Relaxed structures: Au

Films of Au with (111) faces were cut to different thicknesses. Each has the bulk's composition, and bare surfaces. The in-plane lattice was held at the bulk's, and all atoms relaxed.

The (111) surface of Au (Fm-3m), 7.2 Å film, relaxed in PBE (GPAW):
3
Lattice="2.9522 0 0 -1.4761 2.5567 0 0 0 17.7983" pbc="T T F"
Au 1.476 0.852 6.481
Au 0 1.704 8.899
Au 0 0 11.317

The (111) surface of Au (Fm-3m), 12.0 Å film, relaxed in PBE (GPAW):
5
Lattice="2.9522 0 0 -1.4761 2.5567 0 0 0 22.5967" pbc="T T F"
Au 1.476 0.852 6.444
Au 0 1.704 8.89
Au 0 0 11.298
Au 1.476 0.852 13.707
Au 0 1.704 16.152

The (111) surface of Au (Fm-3m), 16.8 Å film, relaxed in PBE (GPAW):
7
Lattice="2.9522 0 0 -1.4761 2.5567 0 0 0 27.395" pbc="T T F"
Au 1.476 0.852 6.437
Au 0 1.704 8.873
Au 0 0 11.283
Au 1.476 0.852 13.698
Au 0 1.704 16.112
Au 0 0 18.522
Au 1.476 0.852 20.958

The (111) surface of Au (Fm-3m), 21.6 Å film, relaxed in PBE (GPAW):
9
Lattice="2.9522 0 0 -1.4761 2.5567 0 0 0 32.1933" pbc="T T F"
Au 1.476 0.852 6.415
Au 0 1.704 8.851
Au 0 0 11.256
Au 1.476 0.852 13.677
Au 0 1.704 16.097
Au 0 0 18.516
Au 1.476 0.852 20.937
Au 0 1.704 23.343
Au 0 0 25.778
